Relaxed structures: HfTa5C5

One point defect at a time was put into HfTa5C5: Ta vacancy (site 1 of 3); N interstitial; B interstitial. The perfect cell has 33 atoms. Its lattice was held, and the atoms relaxed.

HfTa5C5 (C2/m), relaxed in r2SCAN:
{"group": "C2/m", "cell": {"a": 9.957, "b": 4.503, "c": 6.283, "beta": 108.59}, "sites": [["C", "2b", 0, 0.5, 0], ["C", "4i", 0.1679, 0, 0.3379], ["C", "4i", 0.1708, 0, 0.8326], ["Hf", "2a", 0, 0, 0], ["Ta", "2c", 0, 0, 0.5], ["Ta", "4i", 0.1699, 0.5, 0.8367], ["Ta", "4i", 0.1712, 0.5, 0.3316]]}

HfTa5C5 (C2/m), relaxed in PBEsol:
{"group": "C2/m", "cell": {"a": 9.907, "b": 4.475, "c": 6.255, "beta": 108.61}, "sites": [["C", "2b", 0, 0.5, 0], ["C", "4i", 0.1678, 0, 0.3379], ["C", "4i", 0.1704, 0, 0.8324], ["Hf", "2a", 0, 0, 0], ["Ta", "2c", 0, 0, 0.5], ["Ta", "4i", 0.17, 0.5, 0.8371], ["Ta", "4i", 0.1715, 0.5, 0.3317]]}

A neutral Ta vacancy (site 1 of 3) in HfTa5C5 (C2/m), 33-atom cell, relaxed in r2SCAN:
{"group": "P-1", "cell": {"a": 7.028, "b": 7.73, "c": 8.391, "alpha": 108.37, "beta": 90.38, "gamma": 110.88}, "sites": [["C", "1e", 0.5, 0.5, 0], ["C", "2i", 0.052, 0.3896, 0.1118], ["C", "2i", 0.1123, 0.2809, 0.726], ["C", "2i", 0.1686, 0.1649, 0.3304], ["C", "2i", 0.212, 0.053, 0.9375], ["C", "2i", 0.2813, 0.9425, 0.5573], ["C", "2i", 0.3803, 0.717, 0.772], ["C", "2i", 0.4495, 0.6164, 0.3921], ["Hf", "1b", 0, 0, 0.5], ["Hf", "2i", 0.3361, 0.331, 0.1632], ["Ta", "2i", 0.0589, 0.8919, 0.1077], ["Ta", "2i", 0.12, 0.7867, 0.7339], ["Ta", "2i", 0.1734, 0.6722, 0.3291], ["Ta", "2i", 0.2171, 0.5476, 0.9326], ["Ta", "2i", 0.2811, 0.4373, 0.5512], ["Ta", "2i", 0.3761, 0.2197, 0.7772], ["Ta", "2i", 0.4574, 0.1258, 0.3934]]}

A neutral Ta vacancy (site 1 of 3) in HfTa5C5 (C2/m), 33-atom cell, relaxed in PBEsol:
{"group": "P-1", "cell": {"a": 6.993, "b": 7.691, "c": 8.342, "alpha": 108.3, "beta": 90.36, "gamma": 110.95}, "sites": [["C", "1e", 0.5, 0.5, 0], ["C", "2i", 0.0525, 0.39, 0.1118], ["C", "2i", 0.112, 0.2809, 0.726], ["C", "2i", 0.1682, 0.165, 0.3307], ["C", "2i", 0.2134, 0.0528, 0.938], ["C", "2i", 0.2812, 0.9425, 0.5565], ["C", "2i", 0.3816, 0.7186, 0.7735], ["C", "2i", 0.4492, 0.6162, 0.3918], ["Hf", "1b", 0, 0, 0.5], ["Hf", "2i", 0.3356, 0.3314, 0.1637], ["Ta", "2i", 0.058, 0.8916, 0.1074], ["Ta", "2i", 0.1197, 0.7866, 0.7329], ["Ta", "2i", 0.1724, 0.671, 0.3298], ["Ta", "2i", 0.2175, 0.5483, 0.933], ["Ta", "2i", 0.2813, 0.4383, 0.552], ["Ta", "2i", 0.3765, 0.22, 0.7774], ["Ta", "2i", 0.4564, 0.1248, 0.3936]]}

A neutral N interstitial in HfTa5C5 (C2/m), 33-atom cell, relaxed in r2SCAN:
34
Lattice="-2.9811 -2.2516 -5.9524 1.9975 4.5032 -5.957 4.9786 -6.7548 -0.0047" pbc="T T T"
Ta 1.971 -2.249 -10.97
Ta 0.046 0.012 -9.942
C 0.015 2.265 -9.897
Ta 2.992 -4.45 -8.938
N 2.996 -2.252 -8.936
Ta 3.001 -0.053 -8.933
C 1.002 -4.49 -7.964
C 0.999 -0.013 -7.97
Ta 0.946 -2.249 -7.915
Ta 0.968 2.239 -7.925
C 4.015 -0.013 -6.983
C 4.035 -4.494 -6.948
Ta 4.022 -2.254 -6.901
C -0.973 -2.249 -6.949
Ta -0.951 0.013 -6.92
C 1.995 -6.755 -5.952
Hf 1.998 -4.503 -5.957
C 2 -2.252 -5.962
Hf 1.992 0.001 -5.952
C 1.998 2.252 -5.957
C -0.04 -4.512 -4.966
Ta 4.962 -4.491 -4.979
Ta -0.032 -2.265 -4.989
C -0.011 -0.003 -4.961
C 4.958 -2.239 -4.936
Ta 3.049 -6.758 -3.999
Ta 3.019 -2.262 -3.978
C 2.993 -4.517 -3.95
C 3.001 -0.001 -3.943
Ta 0.999 0 -2.979
C 3.975 -6.754 -2.019
Ta 3.957 -4.493 -1.984
Ta 2.014 -2.263 -0.982
Hf 0.006 -0.001 -0.005

A neutral N interstitial in HfTa5C5 (C2/m), 33-atom cell, relaxed in PBEsol:
34
Lattice="-2.9648 -2.2373 -5.925 1.9889 4.4747 -5.9308 4.9537 -6.712 -0.0058" pbc="T T T"
Ta 1.969 -2.236 -10.917
Ta 0.054 0.012 -9.897
C 0.017 2.244 -9.853
Ta 2.982 -4.389 -8.894
N 2.983 -2.237 -8.896
Ta 2.984 -0.086 -8.898
C 0.997 -4.469 -7.929
Ta 0.948 -2.237 -7.884
C 0.996 -0.007 -7.933
Ta 0.959 2.225 -7.889
C 3.993 -0.008 -6.953
C 4.014 -4.47 -6.918
C -0.97 -2.234 -6.919
Ta 3.998 -2.239 -6.876
Ta -0.946 0.008 -6.882
C 1.989 -6.712 -5.934
Hf 1.989 -4.475 -5.931
C 1.989 -2.237 -5.927
Hf 1.988 0.002 -5.928
C 1.989 2.237 -5.931
Ta 4.937 -4.468 -4.966
Ta -0.03 -2.246 -4.974
C -0.036 -4.479 -4.943
C 4.938 -2.229 -4.914
C -0.006 -0.003 -4.937
Ta 3.03 -6.713 -3.978
Ta 3.018 -2.249 -3.967
C 2.98 -4.481 -3.933
C 2.981 -0.001 -3.926
Ta 0.994 0 -2.965
C 3.962 -6.711 -2.01
Ta 3.925 -4.463 -1.97
Ta 2.006 -2.244 -0.97
Hf 0.001 -0.002 -0.003

A neutral B interstitial in HfTa5C5 (C2/m), 33-atom cell, relaxed in r2SCAN:
34
Lattice="-2.9811 -2.2516 -5.9524 1.9975 4.5032 -5.957 4.9786 -6.7548 -0.0047" pbc="T T T"
Ta 1.974 -2.257 -10.94
Ta 0.055 0.01 -9.945
C 0.022 2.247 -9.9
Ta 3.005 -4.435 -8.928
B 2.996 -2.252 -8.936
Ta 2.987 -0.068 -8.943
C 0.993 -4.512 -7.962
C 0.991 0.005 -7.967
Ta 0.969 -2.254 -7.932
Ta 0.959 2.241 -7.922
C 4.016 0 -6.986
C 4.038 -4.507 -6.942
C -0.974 -2.247 -6.946
Ta 4.018 -2.246 -6.931
Ta -0.949 -0.005 -6.914
C 2.004 -6.752 -5.982
Hf 1.998 -4.503 -5.957
Hf 6.97 -2.254 -5.963
Hf 2.004 0.003 -5.956
C 1.998 2.252 -5.957
C 1.991 -2.255 -5.932
C -0.043 -4.499 -4.972
Ta 4.958 -4.508 -4.99
Ta -0.034 -2.246 -4.996
C -0.009 -0.004 -4.964
C 4.958 -2.252 -4.933
Ta 3.026 -6.753 -3.982
C 3.002 -4.494 -3.952
Ta 3.047 -2.266 -3.99
C 2.984 -0.002 -3.946
Ta 0.999 0 -2.979
C 3.992 -6.753 -2.015
Ta 3.929 -4.488 -1.972
Ta 2.018 -2.247 -0.971

A neutral B interstitial in HfTa5C5 (C2/m), 33-atom cell, relaxed in PBEsol:
34
Lattice="-2.9648 -2.2373 -5.925 1.9889 4.4747 -5.9308 4.9537 -6.712 -0.0058" pbc="T T T"
Ta 1.967 -2.241 -10.897
Ta 0.061 0.01 -9.899
C 0.023 2.232 -9.856
Ta 2.991 -4.415 -8.888
B 2.983 -2.237 -8.896
Ta 2.975 -0.06 -8.904
C 0.991 -4.483 -7.926
Ta 0.96 -2.239 -7.896
C 0.99 0.006 -7.931
Ta 0.952 2.227 -7.887
C 3.994 0 -6.955
C 4.016 -4.478 -6.913
C -0.97 -2.234 -6.916
Ta 3.999 -2.233 -6.895
Ta -0.945 -0.004 -6.881
C 1.995 -6.71 -5.954
Hf 1.989 -4.475 -5.931
C 1.983 -2.24 -5.908
Hf 6.936 -2.241 -5.938
Hf 1.995 0.003 -5.93
C 1.989 2.237 -5.931
Ta 4.934 -4.479 -4.971
Ta -0.031 -2.233 -4.975
C -0.038 -4.471 -4.948
C 4.937 -2.238 -4.912
C -0.006 -0.004 -4.94
Ta 3.017 -6.71 -3.966
Ta 3.035 -2.251 -3.972
C 2.987 -4.466 -3.935
C 2.968 -0.002 -3.929
Ta 0.994 0 -2.965
C 3.974 -6.71 -2.007
Ta 3.908 -4.461 -1.965
Ta 2.008 -2.233 -0.966
